Crystal record: Ca3SrO4 (Cmmm)

This crystal was derived from Ba3SrO4 (Cmmm) by replacing Ba by Ca.

Method
The geometry is from HSE06 (VASP, 520 eV cutoff) under symmetry constraints. Values from r2SCAN (VASP) follow a separate relaxation.

Computing times, on virtual CPUs of a shared Intel Xeon server
Method | k-points | One run
HSE06 (VASP) | 3×3×5 | 3.2 min on 16 CPUs
r2SCAN (VASP) | 4×4×7 | 3.3 min on 1 CPU
rSCAN (VASP) | 4×4×7 | 3.2 min on 1 CPU
DD-RSH-CAM (VASP) | 3×3×4 | 2.7 min on 8 CPUs
HSE06+BSE (VASP) | 4×4×6 | 8.1 min on 16 CPUs
One run is the wall time to compute the 8-atom cell from scratch, at fixed geometry with those k-points, plus any analysis of its bands, orbitals and charges, which differs between methods. One run of DD-RSH-CAM (VASP) leaves out the run for its permittivity. Semilocal runs correct the energies, forces and stresses of HSE06 (VASP) for a coarse k-mesh, and a single run's time leaves them out. The time of a method with +BSE in its name includes its semilocal bands and screening, but not the run whose gap it borrows.

For the thermal conductivity, force constants were fitted to randomly displaced supercells, with k-meshes of their own, for the phonons' Boltzmann equation with three-phonon, four-phonon and isotope scattering. The crystal is perfect, ordered and at its 0 K volume, and conduction and scattering by electrons are left out. With r2SCAN or PBEsol, half of about 90 measured crystals came within a fifth and nine in ten within a factor of 2, not counting the softest and most anharmonic, for which no value is given. Heat that tunnels between modes is added, by Wigner's formula. Where no program gave Born charges under r2SCAN, PBEsol's were used, which in eleven tests changed a value by up to 4%. A random alloy can conduct several times less than an ordered one, and tens of times less if its masses differ widely. The HSE06 k-mesh is coarse, which can put its gap about 0.05 eV off.

Structure
The crystal is orthorhombic (Cmmm). Its primitive cell in POSCAR format:
Ca3SrO4
1.0
3.47 -4.9047 0
3.47 4.9047 0
0 0 3.466
O Sr Ca
4 1 3
Direct
0.2402 0.2402 0.5
0.7598 0.7598 0.5
0.7546 0.2454 0
0.2454 0.7546 0
0.5 0.5 0
0 0 0
0 0.5 0.5
0.5 0 0.5

Stability
At 0 K, PBEsol in the program VASP finds no imaginary vibration at the zone centre.

Properties
Method | Band gap (eV) | Formation energy (eV/atom) | Volume per atom (Å³) | Mean lattice thermal conductivity at 300 K (W/(m K))
HSE06 | 5.06 | −2.948 | 14.75 | n/a
r2SCAN | 3.95 | −3.160 | 14.75 | 10.76

In HSE06 the gap is nearly direct; the valence edge is mainly O p. The hybrid DD-RSH-CAM in the program VASP disagrees on the band gap, giving 6.65 eV. Excitons were added by the Bethe-Salpeter equation (HSE06+BSE, in VASP), on r2SCAN bands moved rigidly to the gap of HSE06. The equation's k-mesh and limited bands can put its refractive index 5% off, or 10% near the absorption edge. HSE06's gap is often 1 to 3 eV too narrow in a wide-gap crystal, and about 1 eV in a thin film, which puts the excitons too low by as much, and an index up to 15% too high. In HSE06+BSE, the mean refractive index at 589 nm is 1.99.